Crystal record: Ac4Cd4As3PO4 (I4mm)

This crystal was built from AcZnPO (P4/nmm) by replacing Zn by Cd, then replacing 75% of the P by As in an ordered pattern.

Method
We optimised the atoms and lattice with plane-wave r2SCAN in VASP, keeping the symmetry. We then ran the hybrid HSE06 (VASP) on the result. For comparison we relaxed it with PBEsol (VASP).

Computing times, on virtual CPUs of a shared Intel Xeon server
Method | k-points | One run
r2SCAN (VASP) | 4×4×4 | 3.6 min on 6 CPUs
PBEsol (VASP) | 4×4×4 | 3.3 min on 4 CPUs
TASK (VASP) | 4×4×4 | 6 min on 2 CPUs
rSCAN (VASP) | 4×4×4 | 11 min on 2 CPUs
HSE06 (VASP) | 2×2×2 | 5.3 min on 8 CPUs
DD-r2SCANH (VASP) | 2×2×2 | 5 min on 8 CPUs
One run is the wall time to compute the 16-atom cell from scratch, at fixed geometry with those k-points, plus any analysis of its bands, orbitals and charges, which differs between methods. One run of DD-r2SCANH (VASP) leaves out the run for its permittivity.

Spin-orbit coupling is left out of the properties listed below, though the crystal holds Ac. The formation energy's elemental references include orthorhombic P.

Structure
data_Ac4Cd4As3PO4
_symmetry_space_group_name_H-M 'I4mm'
_symmetry_Int_Tables_number 107
_cell_length_a 6.091
_cell_length_b 6.091
_cell_length_c 18.957
_cell_angle_alpha 90
_cell_angle_beta 90
_cell_angle_gamma 90
loop_
_atom_site_label
_atom_site_fract_x
_atom_site_fract_y
_atom_site_fract_z
O1 0.2502 0.2502 0.4995
As1 0 0.5 0.1592
As2 0 0 0.3422
P1 0 0 0.8385
Cd1 0.2516 0.2516 0.2512
Ac1 0 0.5 0.4339
Ac2 0 0 0.565
Ac3 0 0 0.0652

Ac has 4 O at 2.49 Å.

Properties
Band gap (eV): r2SCAN gives 1.47, HSE06 gives 1.75, PBEsol gives 1.01
Formation energy (eV/atom): r2SCAN gives −2.035, PBEsol gives −1.842
Volume per atom (Å³): r2SCAN gives 21.98, PBEsol gives 21.09
Harmonic-mean electron mass (m_e): r2SCAN gives 0.181, PBEsol gives 0.143
Harmonic-mean hole mass (m_e): r2SCAN gives 0.33, PBEsol gives 0.25

In r2SCAN the gap is direct in this ordered cell.

Stability
At 0 K, the machine-learned potential SevenNet-0 finds no imaginary vibration in a supercell of 64 atoms.